Relaxed structures: RuPt5

Films of RuPt5 with (110) faces were cut to different thicknesses. Each has the bulk's composition, and bare surfaces. Indices refer to the conventional cell of the ordered crystal (P4/mmm). On the cubic axes of the simpler crystal in which Ru and Pt aren't told apart, (110) is of the type {100}. The in-plane lattice was held at the bulk's, and all atoms relaxed.

RuPt5 (P4/mmm), relaxed in PBEsol:
{"group": "P4/mmm", "cell": {"a": 2.739, "c": 11.784}, "sites": [["Pt", "1d", 0.5, 0.5, 0.5], ["Pt", "2g", 0, 0, 0.3295], ["Pt", "2h", 0.5, 0.5, 0.1576], ["Ru", "1a", 0, 0, 0]]}

RuPt5 (P4/mmm), relaxed in r2SCAN+D3(BJ):
{"group": "P4/mmm", "cell": {"a": 2.739, "c": 11.827}, "sites": [["Pt", "1d", 0.5, 0.5, 0.5], ["Pt", "2g", 0, 0, 0.3292], ["Pt", "2h", 0.5, 0.5, 0.1573], ["Ru", "1a", 0, 0, 0]]}

The (110) surface of RuPt5 (P4/mmm), 3.9 Å film, relaxed in r2SCAN:
12
Lattice="11.8852 0 0 0 3.8895 0 0 0 14.937" pbc="T T F"
Pt 2.017 0 6.536
Pt 5.943 0 6.479
Pt 9.869 0 6.536
Pt 4.029 1.945 6.522
Pt 7.856 1.945 6.522
Ru 0 1.945 6.769
Ru 0 0 8.168
Pt 4.029 0 8.415
Pt 7.856 0 8.415
Pt 2.017 1.945 8.401
Pt 9.869 1.945 8.401
Pt 5.943 1.945 8.458

The (110) surface of RuPt5 (P4/mmm), 3.9 Å film, relaxed in PBEsol:
12
Lattice="11.7844 0 0 0 3.8737 0 0 0 14.937" pbc="T T F"
Pt 1.997 0 6.541
Pt 5.892 0 6.494
Pt 9.787 0 6.541
Pt 3.984 1.937 6.525
Pt 7.8 1.937 6.525
Ru 0 1.937 6.754
Ru 0 0 8.183
Pt 3.984 0 8.412
Pt 7.8 0 8.412
Pt 1.997 1.937 8.396
Pt 5.892 1.937 8.443
Pt 9.787 1.937 8.396

The (110) surface of RuPt5 (P4/mmm), 5.8 Å film, relaxed in r2SCAN:
18
Lattice="11.8852 0 0 0 3.8895 0 0 0 16.8739" pbc="T T F"
Pt 1.885 0 6.541
Pt 5.943 0 6.522
Pt 10 0 6.541
Pt 3.942 1.945 6.538
Pt 7.943 1.945 6.538
Ru 0 1.945 6.646
Ru 0 0 8.437
Pt 3.936 0 8.437
Pt 7.949 0 8.437
Pt 1.915 1.945 8.437
Pt 5.943 1.945 8.437
Pt 9.97 1.945 8.437
Ru 0 1.945 10.228
Pt 1.885 0 10.332
Pt 10 0 10.332
Pt 3.942 1.945 10.336
Pt 7.943 1.945 10.336
Pt 5.943 0 10.352

The (110) surface of RuPt5 (P4/mmm), 5.8 Å film, relaxed in PBEsol:
18
Lattice="11.7844 0 0 0 3.8737 0 0 0 16.8739" pbc="T T F"
Pt 5.892 0 6.524
Pt 3.912 1.937 6.545
Pt 7.872 1.937 6.545
Pt 1.882 0 6.553
Pt 9.902 0 6.553
Ru 0 1.937 6.648
Ru 0 0 8.437
Pt 3.911 0 8.437
Pt 7.874 0 8.437
Pt 1.903 1.937 8.437
Pt 5.892 1.937 8.437
Pt 9.881 1.937 8.437
Ru 0 1.937 10.226
Pt 1.882 0 10.321
Pt 5.892 0 10.35
Pt 9.902 0 10.321
Pt 3.912 1.937 10.329
Pt 7.872 1.937 10.329

The (110) surface of RuPt5 (P4/mmm), 7.7 Å film, relaxed in r2SCAN:
24
Lattice="11.8852 0 0 0 3.8895 0 0 0 18.8109" pbc="T T F"
Pt 1.948 0 6.531
Pt 5.943 0 6.544
Pt 9.938 0 6.531
Pt 3.94 1.945 6.549
Pt 7.945 1.945 6.549
Ru 0 1.945 6.623
Ru 0 0 8.26
Pt 5.943 1.945 8.441
Pt 3.91 0 8.456
Pt 7.976 0 8.456
Pt 1.851 1.945 8.45
Pt 10.034 1.945 8.45
Pt 1.851 0 10.361
Pt 5.943 0 10.37
Pt 10.034 0 10.361
Pt 3.91 1.945 10.355
Pt 7.976 1.945 10.355
Ru 0 1.945 10.551
Ru 0 0 12.188
Pt 3.94 0 12.262
Pt 7.945 0 12.262
Pt 1.948 1.945 12.28
Pt 5.943 1.945 12.267
Pt 9.938 1.945 12.28

The (110) surface of RuPt5 (P4/mmm), 7.7 Å film, relaxed in PBEsol:
24
Lattice="11.7844 0 0 0 3.8737 0 0 0 18.8109" pbc="T T F"
Pt 5.892 0 6.549
Pt 1.93 0 6.551
Pt 9.855 0 6.551
Ru 0 1.937 6.634
Pt 3.907 1.937 6.555
Pt 7.878 1.937 6.555
Ru 0 0 8.302
Pt 5.892 1.937 8.439
Pt 3.886 0 8.454
Pt 7.898 0 8.454
Pt 1.849 1.937 8.452
Pt 9.936 1.937 8.452
Pt 1.849 0 10.359
Pt 5.892 0 10.372
Pt 9.936 0 10.359
Pt 3.886 1.937 10.357
Pt 7.898 1.937 10.357
Ru 0 1.937 10.509
Ru 0 0 12.177
Pt 3.907 0 12.256
Pt 7.878 0 12.256
Pt 1.93 1.937 12.26
Pt 5.892 1.937 12.262
Pt 9.855 1.937 12.26

The (110) surface of RuPt5 (P4/mmm), 7.7 Å film, relaxed in r2SCAN+D3(BJ):
24
Lattice="11.8267 0 0 0 3.8729 0 0 0 18.8109" pbc="T T F"
Pt 1.935 0 6.526
Pt 5.913 0 6.535
Pt 9.892 0 6.526
Pt 3.92 1.936 6.541
Pt 7.907 1.936 6.541
Ru 0 1.936 6.62
Ru 0 0 8.271
Pt 5.913 1.936 8.439
Pt 3.892 0 8.453
Pt 7.934 0 8.453
Pt 1.847 1.936 8.45
Pt 9.98 1.936 8.45
Pt 1.847 0 10.361
Pt 5.913 0 10.372
Pt 9.98 0 10.361
Pt 3.892 1.936 10.358
Pt 7.934 1.936 10.358
Ru 0 1.936 10.54
Ru 0 0 12.19
Pt 3.92 0 12.27
Pt 7.907 0 12.27
Pt 1.935 1.936 12.285
Pt 5.913 1.936 12.276
Pt 9.892 1.936 12.285
